Relaxed structures: Pd13Sn2

One point defect at a time was put into Pd13Sn2: Pd vacancy (site 3 of 7); Sn vacancy; Pd-on-Sn antisite. The perfect cell has 30 atoms. Its lattice was held, and the atoms relaxed.

Pd13Sn2 (P-1), relaxed in PBEsol:
{"group": "P-1", "cell": {"a": 4.784, "b": 6.222, "c": 8.311, "alpha": 102.47, "beta": 106.29, "gamma": 97.79}, "sites": [["Pd", "1a", 0, 0, 0], ["Pd", "2i", 0.0009, 0.0011, 0.668], ["Pd", "2i", 0.2017, 0.3958, 0.5988], ["Pd", "2i", 0.2029, 0.3991, 0.9338], ["Pd", "2i", 0.3983, 0.8001, 0.1995], ["Pd", "2i", 0.3992, 0.8038, 0.5351], ["Pd", "2i", 0.3995, 0.8014, 0.8671], ["Sn", "2i", 0.1981, 0.401, 0.2661]]}

A neutral Pd vacancy (site 3 of 7) in Pd13Sn2 (P-1), 30-atom cell, relaxed in r2SCAN:
29
Lattice="-3.968 -6.2042 -0.0077 2.4778 -2.141 7.7518 -5.6691 6.2143 -0.0018" pbc="T T T"
Pd -5.622 -2.622 0.51
Pd -6.458 3.592 0.499
Pd -7.231 0.953 1.037
Pd -2.421 0.955 1.034
Pd -3.195 -1.665 1.554
Pd -4.051 4.54 1.553
Sn -4.819 1.925 2.042
Sn -3.987 -4.292 2.086
Pd -5.598 -0.713 2.582
Pd -0.778 -0.669 2.592
Pd -6.356 -3.338 3.128
Pd -1.555 -3.302 3.104
Pd -2.384 -5.923 3.629
Pd -3.149 0.247 3.636
Pd -3.968 -2.419 4.147
Pd -4.814 3.858 4.143
Pd -5.582 1.186 4.63
Pd -6.383 -1.422 5.167
Pd -1.544 -1.397 5.159
Sn -2.353 -4.054 5.676
Sn -3.148 2.13 5.672
Pd -3.136 -6.638 6.179
Pd -3.97 -0.485 6.194
Pd -4.755 -3.121 6.681
Pd 0.066 -3.089 6.706
Pd -0.711 -5.726 7.239
Pd -1.553 0.488 7.187
Pd -2.347 -2.144 7.739
Pd 2.474 -2.143 7.746

A neutral Pd vacancy (site 3 of 7) in Pd13Sn2 (P-1), 30-atom cell, relaxed in PBEsol:
29
Lattice="-3.9431 -6.1624 0.001 2.4511 -2.1302 7.6879 -5.6245 6.1666 -0.001" pbc="T T T"
Pd -5.584 -2.606 0.514
Pd -6.413 3.562 0.499
Pd -7.179 0.941 1.032
Pd -2.398 0.941 1.023
Pd -3.174 -1.654 1.541
Pd -4.02 4.512 1.536
Sn -4.785 1.907 2.033
Sn -3.966 -4.27 2.092
Pd -5.561 -0.717 2.563
Pd -0.776 -0.683 2.57
Pd -6.32 -3.31 3.106
Pd -1.555 -3.282 3.087
Pd -2.364 -5.904 3.601
Pd -3.125 0.234 3.6
Pd -3.952 -2.382 4.121
Pd -4.787 3.828 4.114
Pd -5.544 1.168 4.599
Pd -6.343 -1.411 5.134
Pd -1.537 -1.383 5.121
Sn -2.357 -4.037 5.628
Sn -3.12 2.107 5.619
Pd -3.121 -6.609 6.142
Pd -3.945 -0.488 6.152
Pd -4.73 -3.095 6.643
Pd 0.054 -3.073 6.655
Pd -1.541 0.479 7.133
Pd -0.715 -5.693 7.186
Pd -2.337 -2.135 7.679
Pd 2.446 -2.134 7.682

A neutral Sn vacancy in Pd13Sn2 (P-1), 30-atom cell, relaxed in r2SCAN:
29
Lattice="-3.968 -6.2042 -0.0077 2.4778 -2.141 7.7518 -5.6691 6.2143 -0.0018" pbc="T T T"
Pd -3.962 -6.175 0.028
Pd -4.812 -0.003 0.004
Pd -5.568 -2.64 0.528
Pd -6.461 3.605 0.515
Pd -7.249 0.979 1.042
Pd -2.371 0.973 1.053
Pd -8 -1.662 1.536
Pd -3.197 -1.7 1.566
Sn -4.826 1.922 2.052
Pd -5.606 -0.718 2.572
Pd -0.78 -0.686 2.561
Pd -6.352 -3.341 3.089
Pd -1.608 -3.34 3.075
Pd -2.362 -5.962 3.567
Pd -3.19 0.235 3.597
Pd -3.977 -2.374 4.122
Pd -4.824 3.84 4.128
Pd -4.735 -5.009 4.581
Pd -5.607 1.193 4.647
Pd -6.383 -1.424 5.172
Pd -1.564 -1.431 5.153
Sn -2.345 -4.065 5.66
Sn -3.173 2.175 5.701
Pd -3.114 -6.666 6.194
Pd -3.973 -0.447 6.208
Pd -4.734 -3.086 6.712
Pd 0.063 -3.091 6.735
Pd -1.539 0.477 7.229
Pd -0.724 -5.737 7.282

A neutral Sn vacancy in Pd13Sn2 (P-1), 30-atom cell, relaxed in PBEsol:
29
Lattice="-3.9431 -6.1624 0.001 2.4511 -2.1302 7.6879 -5.6245 6.1666 -0.001" pbc="T T T"
Pd -3.936 -6.129 0.04
Pd -4.777 -0.004 0.012
Pd -5.534 -2.628 0.535
Pd -6.415 3.575 0.515
Pd -7.198 0.965 1.038
Pd -2.347 0.959 1.046
Pd -7.946 -1.651 1.528
Pd -3.182 -1.689 1.553
Sn -4.792 1.906 2.043
Pd -0.778 -0.69 2.541
Pd -5.572 -0.724 2.557
Pd -6.31 -3.322 3.071
Pd -1.611 -3.317 3.053
Pd -2.349 -5.928 3.54
Pd -3.166 0.218 3.568
Pd -3.961 -2.359 4.094
Pd -4.798 3.816 4.096
Pd -4.702 -4.982 4.544
Pd -5.568 1.176 4.614
Pd -6.343 -1.412 5.137
Pd -1.558 -1.417 5.116
Sn -2.334 -4.04 5.622
Sn -3.155 2.151 5.652
Pd -3.098 -6.629 6.155
Pd -3.949 -0.46 6.164
Pd -4.712 -3.07 6.668
Pd 0.053 -3.068 6.685
Pd -0.724 -5.703 7.232
Pd -1.528 0.467 7.169

A neutral Pd-on-Sn antisite in Pd13Sn2 (P-1), 30-atom cell, relaxed in r2SCAN:
30
Lattice="-3.968 -6.2042 -0.0077 2.4778 -2.141 7.7518 -5.6691 6.2143 -0.0018" pbc="T T T"
Pd -4.818 0.013 0.001
Pd -0.004 0.003 0.012
Pd -5.588 -2.617 0.503
Pd -6.464 3.601 0.51
Pd -7.23 0.975 1.033
Pd -2.408 0.959 1.034
Pd -8.006 -1.661 1.541
Pd -3.188 -1.674 1.552
Pd -3.972 -4.285 2.058
Sn -4.825 1.926 2.053
Pd -5.599 -0.711 2.569
Pd -0.781 -0.706 2.579
Pd -6.374 -3.33 3.097
Pd -1.567 -3.329 3.097
Pd -2.342 -5.975 3.599
Pd -3.187 0.237 3.599
Pd -3.969 -2.365 4.135
Pd -4.818 3.833 4.137
Pd -5.593 1.187 4.64
Pd -0.777 1.192 4.638
Pd -6.38 -1.426 5.168
Pd -1.559 -1.43 5.165
Sn -2.343 -4.062 5.668
Sn -3.179 2.165 5.698
Pd -3.968 -0.453 6.196
Pd 0.846 -0.473 6.202
Pd -4.74 -3.078 6.717
Pd 0.052 -3.097 6.723
Pd -0.718 -5.733 7.233
Pd -1.551 0.487 7.232

A neutral Pd-on-Sn antisite in Pd13Sn2 (P-1), 30-atom cell, relaxed in PBEsol:
30
Lattice="-3.9431 -6.1624 0.001 2.4511 -2.1302 7.6879 -5.6245 6.1666 -0.001" pbc="T T T"
Pd -3.945 -6.155 0.016
Pd -4.783 0.01 0.009
Pd -5.552 -2.605 0.513
Pd -6.415 3.572 0.509
Pd -2.383 0.947 1.027
Pd -7.18 0.96 1.029
Pd -7.951 -1.651 1.533
Pd -3.17 -1.664 1.54
Sn -4.791 1.909 2.043
Pd -3.947 -4.257 2.051
Pd -5.566 -0.716 2.554
Pd -0.779 -0.706 2.556
Pd -6.333 -3.312 3.08
Pd -1.568 -3.305 3.073
Pd -2.331 -5.939 3.57
Pd -3.165 0.221 3.571
Pd -3.953 -2.352 4.105
Pd -4.792 3.809 4.104
Pd -5.558 1.169 4.609
Pd -0.771 1.176 4.594
Pd -6.341 -1.415 5.133
Pd -1.553 -1.417 5.125
Sn -2.333 -4.037 5.628
Sn -3.162 2.141 5.649
Pd -3.945 -0.466 6.153
Pd 0.837 -0.477 6.153
Pd -4.717 -3.064 6.672
Pd 0.045 -3.074 6.673
Pd -0.717 -5.698 7.186
Pd -1.539 0.474 7.172
